Monoclinic AlIn2GaP3Sb from first principles

This crystal was modelled from In3GaP3Sb (Amm2; itself made from InP by substitution) by replacing 33.3% of the In by Al in an ordered pattern.

Method
Structure relaxed by HSE06 in our DFT code. Relaxed separately: r2SCAN (our DFT code).

Computing times, on virtual CPUs of a shared AMD EPYC server
Method | k-points | One run
HSE06 (our DFT code) | 6×4×4 | 1.9 min on 2 CPUs
r2SCAN (our DFT code) | 6×4×4 | 79 s on 1 CPU
r2SCAN+rVV10+SOC (our DFT code) | 6×4×4 | 83 s on 2 CPUs
DD-r2SCANH (VASP) | 3×2×2 | not given
One run is the wall time to compute the 8-atom cell from scratch, at fixed geometry with those k-points, plus any analysis of its bands, orbitals and charges, which differs between methods. One run of DD-r2SCANH (VASP) leaves out the run for its permittivity.

Spin-orbit coupling is left out of the properties listed below, though the crystal holds Sb. The formation energy's elemental references include orthorhombic P.

Properties
Band gap (eV): HSE06 gives 1.11, r2SCAN gives 0.80
Formation energy (eV/atom): HSE06 gives −0.372, r2SCAN gives −0.391
Volume per atom (Å³): HSE06 gives 25.06, r2SCAN gives 25.08
Bulk modulus (GPa): HSE06 gives 69, r2SCAN gives 68

In HSE06 the gap is direct. Local-orbital PBEsol in the program CP2K disagrees on the band gap, giving 0.25 eV. vdW-DF3-opt1 typically makes a semiconductor's gap 1.2 eV too narrow. VdW-DF3-opt1 in the program Quantum ESPRESSO disagrees on the band gap, giving 0.33 eV. The tight-binding model GFN1-xTB has no result, as it failed a test of convergence.

Stability
At 0 K, PBEsol in our DFT code finds no imaginary vibration at the zone centre. Its HSE06 energy of mixing from In3GaP3Sb and Al3GaP3Sb in the Amm2 structure is +5 meV/atom.

Structure
The crystal is monoclinic (Pm). Its primitive cell in JSON:
{"lattice_angstrom": [[4.1387, 0.0, 0.0], [0.0, 4.1457, 5.8585], [0.0, -4.1296, 5.8473]], "species": ["P", "P", "P", "Ga", "Al", "In", "In", "Sb"], "fractional": [[0.5, 0.88, 0.3603], [0.0, 0.3805, 0.3601], [0.5, 0.3708, 0.8899], [0.5, 0.0151, 0.0113], [0.0, 0.4777, 0.0088], [0.5, 0.5, 0.4986], [0.0, 0.0069, 0.482], [0.0, 0.8691, 0.8889]]}